Relaxed structures: ScGaAl2O6

One point defect at a time was put into ScGaAl2O6: Sc vacancy; Ga-on-Sc antisite. The perfect cell has 40 atoms. Its lattice was held, and the atoms relaxed.

A neutral Sc vacancy in ScGaAl2O6 (R3), 40-atom cell, spin-polarized, relaxed in PBEsol (VASP):
{"group": "R3", "cell": {"a": 9.958, "c": 13.245}, "sites": [["Al", "3a", 0, 0, 0.3514], ["Al", "3a", 0, 0, 0.8346], ["Al", "9b", 0.0014, 0.5003, 0.8495], ["Al", "9b", 0.009, 0.509, 0.3522], ["Ga", "3a", 0, 0, 0.1401], ["Ga", "9b", 0.0063, 0.505, 0.139], ["O", "9b", 0.0033, 0.6953, 0.5892], ["O", "9b", 0.0045, 0.3206, 0.0866], ["O", "9b", 0.0088, 0.8222, 0.088], ["O", "9b", 0.0105, 0.8439, 0.7621], ["O", "9b", 0.0158, 0.2179, 0.5835], ["O", "9b", 0.0187, 0.1557, 0.2524], ["O", "9b", 0.1723, 0.0342, 0.9227], ["O", "9b", 0.1757, 0.152, 0.4213], ["Sc", "9b", 0.0041, 0.5001, 0.6333]]}

A neutral Ga-on-Sc antisite in ScGaAl2O6 (R3), 40-atom cell, relaxed in PBEsol (VASP):
{"group": "R3", "cell": {"a": 9.958, "c": 13.245}, "sites": [["Al", "3a", 0, 0, 0.3516], ["Al", "3a", 0, 0, 0.8494], ["Al", "9b", 0.003, 0.5013, 0.3513], ["Al", "9b", 0.1675, 0.831, 0.1837], ["Ga", "3a", 0, 0, 0.1417], ["Ga", "3a", 0, 0, 0.6396], ["Ga", "9b", 0.0013, 0.5014, 0.1417], ["O", "9b", 0.0067, 0.8211, 0.0876], ["O", "9b", 0.008, 0.1853, 0.5875], ["O", "9b", 0.0082, 0.3236, 0.0887], ["O", "9b", 0.0098, 0.8531, 0.7538], ["O", "9b", 0.0107, 0.6969, 0.585], ["O", "9b", 0.0223, 0.1592, 0.2526], ["O", "9b", 0.1751, 0.156, 0.4199], ["O", "9b", 0.1787, 0.0305, 0.919], ["Sc", "9b", 0.1662, 0.8323, 0.9683]]}
